Relaxed structures: K4Cu2AsSb

In K4Cu2AsSb, a fraction x of the Cu atoms was replaced by Li. Every composition used one cell of 8 atoms with 2 of these sites, and the atoms and the lattice relaxed.

K4Cu2AsSb (Amm2), relaxed in PBEsol (VASP):
{"group": "Amm2", "cell": {"a": 6.075, "b": 10.244, "c": 7.583}, "sites": [["As", "2b", 0.5, 0, 0.9156], ["Cu", "4c", 0.2821, 0, 0.6659], ["K", "4d", 0, 0.162, 0.9932], ["K", "4e", 0.5, 0.1741, 0.3034], ["Sb", "2a", 0, 0, 0.4255]]}

K4Cu2AsSb (Amm2), relaxed in PBEsol+D3 (SIESTA):
{"group": "Amm2", "cell": {"a": 5.805, "b": 10.007, "c": 7.661}, "sites": [["As", "2b", 0.5, 0, 0.9199], ["Cu", "4c", 0.275, 0, 0.6678], ["K", "4d", 0, 0.1657, 0.0039], ["K", "4e", 0.5, 0.1761, 0.2942], ["Sb", "2a", 0, 0, 0.4145]]}

K4LiCuAsSb (Cm), relaxed in r2SCAN (GPAW):
{"group": "Cm", "cell": {"a": 8.069, "b": 10.272, "c": 6.042, "beta": 92.36}, "sites": [["As", "2a", 0.0886, 0, 0.5055], ["Cu", "2a", 0.325, 0, 0.7366], ["K", "4b", 0.2115, 0.3257, 0.5045], ["K", "4b", 0.4911, 0.3371, 0.9927], ["Li", "2a", 0.335, 0, 0.2742], ["Sb", "2a", 0.0803, 0.5, 0.9894]]}

K4LiCuAsSb (Cm), relaxed in PBEsol+D3 (SIESTA):
{"group": "Cm", "cell": {"a": 7.977, "b": 10.037, "c": 5.863, "beta": 92.51}, "sites": [["As", "2a", 0.0829, 0, 0.5043], ["Cu", "2a", 0.3263, 0, 0.7373], ["K", "4b", 0.2121, 0.325, 0.5035], ["K", "4b", 0.4886, 0.3348, 0.9946], ["Li", "2a", 0.3347, 0, 0.271], ["Sb", "2a", 0.0886, 0.5, 0.9912]]}

K4Li2AsSb (Amm2), relaxed in HSE06 (VASP):
{"group": "Amm2", "cell": {"a": 6.131, "b": 10.347, "c": 8.352}, "sites": [["As", "2b", 0.5, 0, 0.9083], ["K", "4d", 0, 0.1642, 0.0166], ["K", "4e", 0.5, 0.1721, 0.2836], ["Li", "4c", 0.2602, 0, 0.6715], ["Sb", "2a", 0, 0, 0.4145]]}
